Relaxed structures: CoCuO4

Hydrostatic pressure was applied to CoCuO4. The atoms and the lattice relaxed at each pressure.

CoCuO4 (I41md), spin-polarized, relaxed in PBEsol:
{"group": "I4_1md", "cell": {"a": 6.074, "c": 5.839}, "sites": [["Co", "4a", 0, 0, 0.2362], ["Cu", "4a", 0, 0, 0.7419], ["O", "8b", 0, 0.1916, 0.9963], ["O", "8b", 0, 0.1969, 0.4787]]}

CoCuO4 (I41md), spin-polarized, relaxed in r2SCAN:
{"group": "I4_1md", "cell": {"a": 6.083, "c": 5.828}, "sites": [["Co", "4a", 0, 0, 0.2363], ["Cu", "4a", 0, 0, 0.7423], ["O", "8b", 0, 0.1915, 0.9947], ["O", "8b", 0, 0.1986, 0.4801]]}

CoCuO4 (I41md), spin-polarized, relaxed in HSE06:
{"group": "I4_1md", "cell": {"a": 6.018, "c": 5.867}, "sites": [["Co", "4a", 0, 0, 0.2402], ["Cu", "4a", 0, 0, 0.735], ["O", "8b", 0, 0.1856, 0.9912], ["O", "8b", 0, 0.1992, 0.4854]]}

CoCuO4 (I41md), at 4 GPa, spin-polarized, relaxed in PBEsol:
{"group": "I4_1md", "cell": {"a": 6.026, "c": 5.821}, "sites": [["Co", "4a", 0, 0, 0.2366], ["Cu", "4a", 0, 0, 0.7416], ["O", "8b", 0, 0.1922, 0.9959], ["O", "8b", 0, 0.1972, 0.4791]]}

CoCuO4 (I41md), at 4 GPa, spin-polarized, relaxed in r2SCAN:
{"group": "I4_1md", "cell": {"a": 6.039, "c": 5.808}, "sites": [["Co", "4a", 0, 0, 0.2366], ["Cu", "4a", 0, 0, 0.742], ["O", "8b", 0, 0.1919, 0.9943], ["O", "8b", 0, 0.1987, 0.4805]]}

CoCuO4 (I41md), at 4 GPa, spin-polarized, relaxed in HSE06:
{"group": "I4_1md", "cell": {"a": 5.98, "c": 5.842}, "sites": [["Co", "4a", 0, 0, 0.2401], ["Cu", "4a", 0, 0, 0.7352], ["O", "8b", 0, 0.1863, 0.9911], ["O", "8b", 0, 0.1992, 0.4854]]}

CoCuO4 (I41md), at 8 GPa, spin-polarized, relaxed in PBEsol:
{"group": "I4_1md", "cell": {"a": 5.985, "c": 5.802}, "sites": [["Co", "4a", 0, 0, 0.2369], ["Cu", "4a", 0, 0, 0.7414], ["O", "8b", 0, 0.1925, 0.9955], ["O", "8b", 0, 0.1974, 0.4795]]}

CoCuO4 (I41md), at 8 GPa, spin-polarized, relaxed in r2SCAN:
{"group": "I4_1md", "cell": {"a": 5.999, "c": 5.789}, "sites": [["Co", "4a", 0, 0, 0.2369], ["Cu", "4a", 0, 0, 0.7417], ["O", "8b", 0, 0.1923, 0.994], ["O", "8b", 0, 0.1989, 0.4809]]}

CoCuO4 (I41md), at 8 GPa, spin-polarized, relaxed in HSE06:
{"group": "I4_1md", "cell": {"a": 5.943, "c": 5.822}, "sites": [["Co", "4a", 0, 0, 0.2401], ["Cu", "4a", 0, 0, 0.7355], ["O", "8b", 0, 0.187, 0.991], ["O", "8b", 0, 0.1992, 0.4853]]}

CoCuO4 (I41md), at 12 GPa, spin-polarized, relaxed in PBEsol:
{"group": "I4_1md", "cell": {"a": 5.947, "c": 5.785}, "sites": [["Co", "4a", 0, 0, 0.2371], ["Cu", "4a", 0, 0, 0.7412], ["O", "8b", 0, 0.1928, 0.9952], ["O", "8b", 0, 0.1975, 0.4798]]}

CoCuO4 (I41md), at 12 GPa, spin-polarized, relaxed in r2SCAN:
{"group": "I4_1md", "cell": {"a": 5.962, "c": 5.771}, "sites": [["Co", "4a", 0, 0, 0.2372], ["Cu", "4a", 0, 0, 0.7414], ["O", "8b", 0, 0.1926, 0.9937], ["O", "8b", 0, 0.1989, 0.4812]]}

CoCuO4 (I41md), at 12 GPa, spin-polarized, relaxed in HSE06:
{"group": "I4_1md", "cell": {"a": 5.912, "c": 5.799}, "sites": [["Co", "4a", 0, 0, 0.2401], ["Cu", "4a", 0, 0, 0.7356], ["O", "8b", 0, 0.1875, 0.9909], ["O", "8b", 0, 0.1991, 0.4854]]}

CoCuO4 (I41md), at 16 GPa, spin-polarized, relaxed in PBEsol:
{"group": "I4_1md", "cell": {"a": 5.912, "c": 5.768}, "sites": [["Co", "4a", 0, 0, 0.2374], ["Cu", "4a", 0, 0, 0.741], ["O", "8b", 0, 0.193, 0.9949], ["O", "8b", 0, 0.1976, 0.4801]]}

CoCuO4 (I41md), at 16 GPa, spin-polarized, relaxed in HSE06 (doubtful):
{"group": "I4_1md", "cell": {"a": 5.883, "c": 5.778}, "sites": [["Co", "4a", 0, 0, 0.24], ["Cu", "4a", 0, 0, 0.7358], ["O", "8b", 0, 0.1879, 0.9908], ["O", "8b", 0, 0.1991, 0.4854]]}
